Relaxed structures: In2Au3Sb5

In In2Au3Sb5, every Sb atom was replaced by P or As. Each began in the structure of In2Au3Sb5, and the atoms and the lattice relaxed within its symmetry.

In2Au3P5 (R3m), relaxed in r2SCAN:
{"group": "R3m", "cell": {"a": 4.023, "c": 48.884}, "sites": [["Au", "3a", 0, 0, 0.2003], ["Au", "3a", 0, 0, 0.3991], ["Au", "3a", 0, 0, 0.5975], ["In", "3a", 0, 0, 0.8017], ["In", "3a", 0, 0, 0.9996], ["P", "3a", 0, 0, 0.052], ["P", "3a", 0, 0, 0.2499], ["P", "3a", 0, 0, 0.4489], ["P", "3a", 0, 0, 0.6465], ["P", "3a", 0, 0, 0.8544]]}

In2Au3P5 (R3m), relaxed in HSE06:
{"group": "R3m", "cell": {"a": 4.025, "c": 48.784}, "sites": [["Au", "3a", 0, 0, 0.4027], ["Au", "3a", 0, 0, 0.6008], ["Au", "3a", 0, 0, 0.7999], ["In", "3a", 0, 0, 0.0005], ["In", "3a", 0, 0, 0.1983], ["P", "3a", 0, 0, 0.1454], ["P", "3a", 0, 0, 0.3535], ["P", "3a", 0, 0, 0.5508], ["P", "3a", 0, 0, 0.7501], ["P", "3a", 0, 0, 0.948]]}

In2Au3P5 (R3m), relaxed in HISS:
{"group": "R3m", "cell": {"a": 4.002, "c": 48.676}, "sites": [["Au", "3a", 0, 0, 0.2002], ["Au", "3a", 0, 0, 0.3995], ["Au", "3a", 0, 0, 0.5973], ["In", "3a", 0, 0, 0.8018], ["In", "3a", 0, 0, 0.9992], ["P", "3a", 0, 0, 0.0514], ["P", "3a", 0, 0, 0.25], ["P", "3a", 0, 0, 0.4495], ["P", "3a", 0, 0, 0.6464], ["P", "3a", 0, 0, 0.8546]]}

In2Au3As5 (R3m), relaxed in r2SCAN:
{"group": "R3m", "cell": {"a": 4.191, "c": 50.747}, "sites": [["As", "3a", 0, 0, 0.0518], ["As", "3a", 0, 0, 0.2498], ["As", "3a", 0, 0, 0.4493], ["As", "3a", 0, 0, 0.6467], ["As", "3a", 0, 0, 0.8544], ["Au", "3a", 0, 0, 0.2001], ["Au", "3a", 0, 0, 0.3993], ["Au", "3a", 0, 0, 0.5974], ["In", "3a", 0, 0, 0.8017], ["In", "3a", 0, 0, 0.9995]]}

In2Au3As5 (R3m), relaxed in HSE06:
{"group": "R3m", "cell": {"a": 4.195, "c": 50.7}, "sites": [["As", "3a", 0, 0, 0.1452], ["As", "3a", 0, 0, 0.3534], ["As", "3a", 0, 0, 0.5503], ["As", "3a", 0, 0, 0.7502], ["As", "3a", 0, 0, 0.9484], ["Au", "3a", 0, 0, 0.4028], ["Au", "3a", 0, 0, 0.6005], ["Au", "3a", 0, 0, 0.8001], ["In", "3a", 0, 0, 0.0008], ["In", "3a", 0, 0, 0.1981]]}

In2Au3As5 (R3m), relaxed in HISS:
{"group": "R3m", "cell": {"a": 4.168, "c": 50.616}, "sites": [["As", "3a", 0, 0, 0.1454], ["As", "3a", 0, 0, 0.3534], ["As", "3a", 0, 0, 0.55], ["As", "3a", 0, 0, 0.7502], ["As", "3a", 0, 0, 0.9489], ["Au", "3a", 0, 0, 0.4027], ["Au", "3a", 0, 0, 0.6002], ["Au", "3a", 0, 0, 0.8], ["In", "3a", 0, 0, 0.001], ["In", "3a", 0, 0, 0.1982]]}

In2Au3As5 (R3m), held on the lattice of In2Au3Sb5, relaxed in PBEsol (doubtful):
{"group": "R3m", "cell": {"a": 4.449, "c": 53.789}, "sites": [["As", "3a", 0, 0, 0.1444], ["As", "3a", 0, 0, 0.3544], ["As", "3a", 0, 0, 0.5514], ["As", "3a", 0, 0, 0.7502], ["As", "3a", 0, 0, 0.9481], ["Au", "3a", 0, 0, 0.4023], ["Au", "3a", 0, 0, 0.6003], ["Au", "3a", 0, 0, 0.7984], ["In", "3a", 0, 0, 0.0016], ["In", "3a", 0, 0, 0.199]]}

In2Au3As5 (R3m), held on the lattice of In2Au3Sb5, relaxed in r2SCAN:
{"group": "R3m", "cell": {"a": 4.478, "c": 54.076}, "sites": [["As", "3a", 0, 0, 0.0513], ["As", "3a", 0, 0, 0.2497], ["As", "3a", 0, 0, 0.4494], ["As", "3a", 0, 0, 0.6461], ["As", "3a", 0, 0, 0.8554], ["Au", "3a", 0, 0, 0.2016], ["Au", "3a", 0, 0, 0.3994], ["Au", "3a", 0, 0, 0.5978], ["In", "3a", 0, 0, 0.8009], ["In", "3a", 0, 0, 0.9983]]}

In2Au3As5 (R3m), held on the lattice of In2Au3Sb5, relaxed in HSE06:
{"group": "R3m", "cell": {"a": 4.49, "c": 53.75}, "sites": [["As", "3a", 0, 0, 0.0509], ["As", "3a", 0, 0, 0.2496], ["As", "3a", 0, 0, 0.45], ["As", "3a", 0, 0, 0.6461], ["As", "3a", 0, 0, 0.8558], ["Au", "3a", 0, 0, 0.2013], ["Au", "3a", 0, 0, 0.3994], ["Au", "3a", 0, 0, 0.5976], ["In", "3a", 0, 0, 0.8012], ["In", "3a", 0, 0, 0.9981]]}

In2Au3As5 (R3m), held on the lattice of In2Au3Sb5, relaxed in HISS:
{"group": "R3m", "cell": {"a": 4.464, "c": 53.633}, "sites": [["As", "3a", 0, 0, 0.1441], ["As", "3a", 0, 0, 0.3537], ["As", "3a", 0, 0, 0.5495], ["As", "3a", 0, 0, 0.7506], ["As", "3a", 0, 0, 0.9496], ["Au", "3a", 0, 0, 0.4023], ["Au", "3a", 0, 0, 0.6006], ["Au", "3a", 0, 0, 0.7987], ["In", "3a", 0, 0, 0.0021], ["In", "3a", 0, 0, 0.1988]]}
